Relaxed structures: Pd13Ni2

One point defect at a time was put into Pd13Ni2: Pd-on-Ni antisite; Pd vacancy (site 4 of 7). The perfect cell has 30 atoms. Its lattice was held, and the atoms relaxed.

Pd13Ni2 (P-1), spin-polarized, relaxed in PBEsol:
{"group": "P-1", "cell": {"a": 4.699, "b": 6.641, "c": 7.185, "alpha": 71.7, "beta": 84.02, "gamma": 89.99}, "sites": [["Ni", "2i", 0.0672, 0.1322, 0.5996], ["Pd", "1a", 0, 0, 0], ["Pd", "2i", 0.1334, 0.2562, 0.2108], ["Pd", "2i", 0.1979, 0.3975, 0.7994], ["Pd", "2i", 0.2628, 0.5295, 0.4022], ["Pd", "2i", 0.3327, 0.6656, 0.9984], ["Pd", "2i", 0.3905, 0.8054, 0.5944], ["Pd", "2i", 0.468, 0.9303, 0.2034]]}

A neutral Pd-on-Ni antisite in Pd13Ni2 (P-1), 30-atom cell, spin-polarized, relaxed in r2SCAN:
30
Lattice="-0.7035 4.424 -6.853 4.6991 -6.6896 -0.014 -4.7849 -6.7206 0.0121" pbc="T T T"
Pd 2.422 -0.036 -6.853
Pd 0.86 2.192 -6.854
Pd -0.747 -2.282 -6.821
Pd 0.021 -6.761 -5.468
Pd -1.561 -4.501 -5.468
Pd 1.653 -2.27 -5.464
Pd -1.517 2.196 -5.481
Pd -3.122 -2.285 -5.446
Pd 0.058 -0.076 -5.413
Ni -0.816 -8.974 -4.114
Pd -2.353 -6.767 -4.094
Pd -3.984 -4.506 -4.091
Pd 0.777 -4.457 -4.123
Ni -0.761 -2.265 -4.107
Pd -2.238 -0.091 -4.069
Pd 1.505 -8.959 -2.782
Pd -0.013 -6.725 -2.75
Pd -1.584 -4.456 -2.758
Pd 3.155 -4.481 -2.768
Pd 1.541 -2.205 -2.783
Ni 0.031 -0.019 -2.739
Pd 0.712 -11.196 -1.386
Pd -0.859 -8.946 -1.404
Pd -2.451 -6.716 -1.389
Pd 2.354 -6.7 -1.388
Pd 0.773 -4.462 -1.366
Pd -0.793 -2.208 -1.431
Pd 1.528 -8.931 -0.023
Pd -1.606 -4.479 0.002
Pd 0.003 -0.002 -0.005

A neutral Pd-on-Ni antisite in Pd13Ni2 (P-1), 30-atom cell, spin-polarized, relaxed in PBEsol:
30
Lattice="-0.7385 4.3869 -6.7809 4.6876 -6.6483 0.0017 -4.7098 -6.6346 -0.0011" pbc="T T T"
Pd -2.324 -6.674 -6.767
Pd 0.819 2.163 -6.776
Pd -0.739 4.383 -6.776
Pd -0.749 -2.254 -6.744
Pd 0.023 -6.707 -5.403
Pd -1.54 -4.438 -5.407
Pd 3.16 -4.449 -5.428
Pd -3.107 -2.25 -5.393
Pd 1.605 -2.254 -5.404
Pd 0.034 -0.072 -5.356
Ni -0.787 -8.888 -4.073
Pd -3.934 -4.466 -4.052
Pd 0.787 -4.438 -4.075
Ni -0.754 -2.218 -4.059
Pd -2.33 -6.675 -4.046
Pd -2.263 -0.049 -4.046
Pd 0.006 -6.675 -2.719
Pd -1.55 -4.404 -2.727
Pd 3.147 -4.439 -2.73
Pd -3.142 -2.236 -2.746
Pd 1.546 -2.203 -2.747
Ni 0.016 -0.03 -2.717
Pd -0.807 -8.861 -1.394
Pd -2.381 -6.641 -1.363
Pd 2.369 -6.643 -1.367
Pd -3.934 -4.462 -1.37
Pd -0.769 -2.174 -1.431
Pd 0.786 -4.431 -1.348
Pd 1.552 -8.864 -0.022
Pd -1.566 -4.415 -0.002

A neutral Pd vacancy (site 4 of 7) in Pd13Ni2 (P-1), 30-atom cell, spin-polarized, relaxed in r2SCAN:
29
Lattice="-0.7035 4.424 -6.853 4.6991 -6.6896 -0.014 -4.7849 -6.7206 0.0121" pbc="T T T"
Pd 3.988 -2.272 -6.858
Pd -2.355 -6.759 -6.837
Pd 0.832 -4.51 -6.826
Pd -0.739 -2.277 -6.841
Pd 3.172 -4.498 -5.472
Pd 0.036 -6.738 -5.41
Pd -1.492 -4.492 -5.438
Pd -3.097 -2.286 -5.45
Pd 1.621 -2.316 -5.433
Pd 0.06 -0.077 -5.412
Ni -0.821 -8.981 -4.115
Pd -2.285 -6.791 -4.071
Pd 2.372 -6.714 -4.091
Pd -3.952 -4.526 -4.081
Ni -0.788 -2.258 -4.115
Pd 1.468 -8.911 -2.786
Ni -0.015 -6.716 -2.753
Pd -1.511 -4.495 -2.783
Pd 3.144 -4.47 -2.78
Pd 1.487 -2.232 -2.81
Ni 0.013 -0.007 -2.748
Pd -0.811 -2.2 -1.458
Pd 0.723 -11.185 -1.375
Pd -0.86 -8.924 -1.418
Pd -2.41 -6.708 -1.395
Pd 2.297 -6.696 -1.405
Pd 0.774 -4.481 -1.439
Pd -1.6 -4.464 -0.001
Pd 1.566 -2.235 -0.016

A neutral Pd vacancy (site 4 of 7) in Pd13Ni2 (P-1), 30-atom cell, spin-polarized, relaxed in PBEsol:
29
Lattice="-0.7385 4.3869 -6.7809 4.6876 -6.6483 0.0017 -4.7098 -6.6346 -0.0011" pbc="T T T"
Pd -2.32 -6.669 -6.764
Pd 0.812 -4.483 -6.75
Pd 3.943 -2.26 -6.762
Pd -1.482 -4.425 -5.391
Pd 3.135 -4.444 -5.397
Pd 1.566 -2.3 -5.375
Pd -3.095 -2.239 -5.407
Pd 0.023 -0.076 -5.35
Pd 0.039 -6.665 -5.317
Ni -0.784 -8.869 -4.07
Pd -3.908 -4.467 -4.054
Ni -0.773 -2.217 -4.063
Pd -2.296 -6.696 -4.034
Pd 2.363 -6.644 -4.026
Pd -1.471 -4.429 -2.77
Pd 1.512 -2.253 -2.771
Pd 1.531 -8.854 -2.75
Ni 0.004 -6.676 -2.715
Pd 3.133 -4.425 -2.744
Ni 0.004 -0.036 -2.715
Pd -0.8 -8.831 -1.42
Pd -2.359 -6.634 -1.389
Pd 2.342 -6.647 -1.373
Pd 0.785 -4.471 -1.433
Pd -3.918 -4.448 -1.357
Pd -0.783 -2.189 -1.425
Pd -0.006 -6.637 -0.008
Pd -1.562 -4.407 -0.003
Pd 1.556 -2.232 -0.014
